Relaxed structures: Ga2SeS

In Ga2SeS, one Ga atom in 16 (next to 1 Ga and 3 S) was replaced by Si, Ge or Cd. All runs used one cell of 32 atoms, in which the atoms and the lattice relaxed.

Si substituting for Ga (next to 1 Ga and 3 S) in Ga2SeS (P-6m2), 1 in 16, spin-polarized, relaxed in PBE+D3(BJ) (GPAW):
{"group": "P3m1", "cell": {"a": 7.401, "c": 15.578}, "sites": [["Ga", "1a", 0, 0, 0.5739], ["Ga", "1c", "2/3", "1/3", 0.079], ["Ga", "1c", "2/3", "1/3", 0.922], ["Ga", "3d", 0.0073, 0.5036, 0.5784], ["Ga", "3d", 0.0109, 0.5055, 0.4215], ["Ga", "3d", 0.1668, 0.3337, 0.0792], ["Ga", "3d", 0.1669, 0.3338, 0.9218], ["S", "1b", "1/3", "2/3", 0.3483], ["S", "1b", "1/3", "2/3", 0.6511], ["S", "3d", 0.3153, 0.1576, 0.3585], ["S", "3d", 0.3313, 0.1657, 0.642], ["Se", "1a", 0, 0, 0.1571], ["Se", "1a", 0, 0, 0.8437], ["Se", "3d", 0.5003, 0.0005, 0.8434], ["Se", "3d", 0.5003, 0.0007, 0.1578], ["Si", "1a", 0, 0, 0.417]]}

Ge substituting for Ga (next to 1 Ga and 3 S) in Ga2SeS (P-6m2), 1 in 16, relaxed in PBE+D3(BJ) (GPAW):
{"group": "P3m1", "cell": {"a": 7.426, "c": 15.639}, "sites": [["Ga", "1a", 0, 0, 0.5788], ["Ga", "1c", "2/3", "1/3", 0.0787], ["Ga", "1c", "2/3", "1/3", 0.922], ["Ga", "3d", 0.1665, 0.3331, 0.9218], ["Ga", "3d", 0.1666, 0.3333, 0.0784], ["Ga", "3d", 0.5003, 0.0006, 0.4229], ["Ga", "3d", 0.5004, 0.0008, 0.5798], ["Ge", "1a", 0, 0, 0.4118], ["S", "1b", "1/3", "2/3", 0.3557], ["S", "1b", "1/3", "2/3", 0.646], ["S", "3d", 0.3351, 0.1675, 0.6468], ["S", "3d", 0.3485, 0.1742, 0.352], ["Se", "1a", 0, 0, 0.1564], ["Se", "1a", 0, 0, 0.844], ["Se", "3d", 0.0004, 0.5002, 0.1562], ["Se", "3d", 0.5, 0, 0.8443]]}

Cd substituting for Ga (next to 1 Ga and 3 S) in Ga2SeS (P-6m2), 1 in 16, spin-polarized, relaxed in PBE+D3(BJ) (GPAW):
{"group": "P3m1", "cell": {"a": 7.458, "c": 15.394}, "sites": [["Cd", "1a", 0, 0, 0.4198], ["Ga", "1a", 0, 0, 0.5857], ["Ga", "1c", "2/3", "1/3", 0.0805], ["Ga", "1c", "2/3", "1/3", 0.921], ["Ga", "3d", 0.1669, 0.3338, 0.08], ["Ga", "3d", 0.167, 0.334, 0.9208], ["Ga", "3d", 0.5018, 0.0036, 0.5787], ["Ga", "3d", 0.5045, 0.0091, 0.4179], ["S", "1b", "1/3", "2/3", 0.3576], ["S", "1b", "1/3", "2/3", 0.6439], ["S", "3d", 0.3381, 0.1691, 0.6504], ["S", "3d", 0.3487, 0.1743, 0.3483], ["Se", "1a", 0, 0, 0.1576], ["Se", "1a", 0, 0, 0.8433], ["Se", "3d", 0.0003, 0.5002, 0.1581], ["Se", "3d", 0.5001, 0.0002, 0.8426]]}
